Relaxed structures: K3Ta2BiO9

In K3Ta2BiO9, every K atom was replaced by Li, Na or Cs. Each began in the structure of K3Ta2BiO9, and the atoms and the lattice relaxed within its symmetry.

K3Ta2BiO9 (P-3m1), relaxed in PBEsol (our DFT code):
{"group": "P-3m1", "cell": {"a": 5.714, "c": 7.006}, "sites": [["Bi", "1b", 0, 0, 0.5], ["K", "1a", 0, 0, 0], ["K", "2d", "1/3", "2/3", 0.3344], ["O", "3e", 0, 0.5, 0], ["O", "6i", 0.1712, 0.3425, 0.6747], ["Ta", "2d", "1/3", "2/3", 0.839]]}

K3Ta2BiO9 (P-3m1), relaxed in SCAN+rVV10 (VASP):
{"group": "P-3m1", "cell": {"a": 5.701, "c": 6.993}, "sites": [["Bi", "1b", 0, 0, 0.5], ["K", "1a", 0, 0, 0], ["K", "2d", "1/3", "2/3", 0.3345], ["O", "3e", 0, 0.5, 0], ["O", "6i", 0.1711, 0.3422, 0.6744], ["Ta", "2d", "1/3", "2/3", 0.8389]]}

Li3Ta2BiO9 (P-3m1), unstable to distortion according to a learned potential, relaxed in PBEsol (our DFT code):
{"group": "P-3m1", "cell": {"a": 5.562, "c": 7.124}, "sites": [["Bi", "1b", 0, 0, 0.5], ["Li", "1a", 0, 0, 0], ["Li", "2d", "1/3", "2/3", 0.2053], ["O", "3e", 0, 0.5, 0], ["O", "6i", 0.1659, 0.3318, 0.6815], ["Ta", "2d", "1/3", "2/3", 0.8252]]}

Li3Ta2BiO9 (P-3m1), unstable to distortion according to a learned potential, relaxed in r2SCAN (our DFT code):
{"group": "P-3m1", "cell": {"a": 5.566, "c": 7.1}, "sites": [["Bi", "1b", 0, 0, 0.5], ["Li", "1a", 0, 0, 0], ["Li", "2d", "1/3", "2/3", 0.2066], ["O", "3e", 0, 0.5, 0], ["O", "6i", 0.1659, 0.3318, 0.6803], ["Ta", "2d", "1/3", "2/3", 0.8244]]}

Li3Ta2BiO9 (P-3m1), unstable to distortion according to a learned potential, relaxed in SCAN+rVV10 (VASP):
{"group": "P-3m1", "cell": {"a": 5.549, "c": 7.094}, "sites": [["Bi", "1b", 0, 0, 0.5], ["Li", "1a", 0, 0, 0], ["Li", "2d", "1/3", "2/3", 0.2068], ["O", "3e", 0, 0.5, 0], ["O", "6i", 0.1658, 0.3317, 0.6811], ["Ta", "2d", "1/3", "2/3", 0.8248]]}

Na3Ta2BiO9 (P-3m1), unstable to distortion according to a learned potential, relaxed in PBEsol (our DFT code):
{"group": "P-3m1", "cell": {"a": 5.651, "c": 6.944}, "sites": [["Bi", "1b", 0, 0, 0.5], ["Na", "1a", 0, 0, 0], ["Na", "2d", "1/3", "2/3", 0.3261], ["O", "3e", 0, 0.5, 0], ["O", "6i", 0.1701, 0.3403, 0.6748], ["Ta", "2d", "1/3", "2/3", 0.8381]]}

Na3Ta2BiO9 (P-3m1), unstable to distortion according to a learned potential, relaxed in r2SCAN (our DFT code):
{"group": "P-3m1", "cell": {"a": 5.646, "c": 6.933}, "sites": [["Bi", "1b", 0, 0, 0.5], ["Na", "1a", 0, 0, 0], ["Na", "2d", "1/3", "2/3", 0.3273], ["O", "3e", 0, 0.5, 0], ["O", "6i", 0.1699, 0.3399, 0.674], ["Ta", "2d", "1/3", "2/3", 0.8378]]}

Na3Ta2BiO9 (P-3m1), unstable to distortion according to a learned potential, relaxed in SCAN+rVV10 (VASP):
{"group": "P-3m1", "cell": {"a": 5.628, "c": 6.93}, "sites": [["Bi", "1b", 0, 0, 0.5], ["Na", "1a", 0, 0, 0], ["Na", "2d", "1/3", "2/3", 0.318], ["O", "3e", 0, 0.5, 0], ["O", "6i", 0.1697, 0.3393, 0.6751], ["Ta", "2d", "1/3", "2/3", 0.8373]]}

Cs3Ta2BiO9 (P-3m1), unstable to distortion according to a learned potential, relaxed in PBEsol (our DFT code):
{"group": "P-3m1", "cell": {"a": 5.878, "c": 7.202}, "sites": [["Bi", "1b", 0, 0, 0.5], ["Cs", "1a", 0, 0, 0], ["Cs", "2d", "1/3", "2/3", 0.3362], ["O", "3e", 0, 0.5, 0], ["O", "6i", 0.174, 0.348, 0.6773], ["Ta", "2d", "1/3", "2/3", 0.8407]]}

Cs3Ta2BiO9 (P-3m1), unstable to distortion according to a learned potential, relaxed in r2SCAN (our DFT code):
{"group": "P-3m1", "cell": {"a": 5.899, "c": 7.228}, "sites": [["Bi", "1b", 0, 0, 0.5], ["Cs", "1a", 0, 0, 0], ["Cs", "2d", "1/3", "2/3", 0.3361], ["O", "3e", 0, 0.5, 0], ["O", "6i", 0.1737, 0.3475, 0.6769], ["Ta", "2d", "1/3", "2/3", 0.8404]]}

Cs3Ta2BiO9 (P-3m1), unstable to distortion according to a learned potential, relaxed in SCAN+rVV10 (VASP):
{"group": "P-3m1", "cell": {"a": 5.886, "c": 7.214}, "sites": [["Bi", "1b", 0, 0, 0.5], ["Cs", "1a", 0, 0, 0], ["Cs", "2d", "1/3", "2/3", 0.3366], ["O", "3e", 0, 0.5, 0], ["O", "6i", 0.174, 0.3481, 0.6774], ["Ta", "2d", "1/3", "2/3", 0.8406]]}
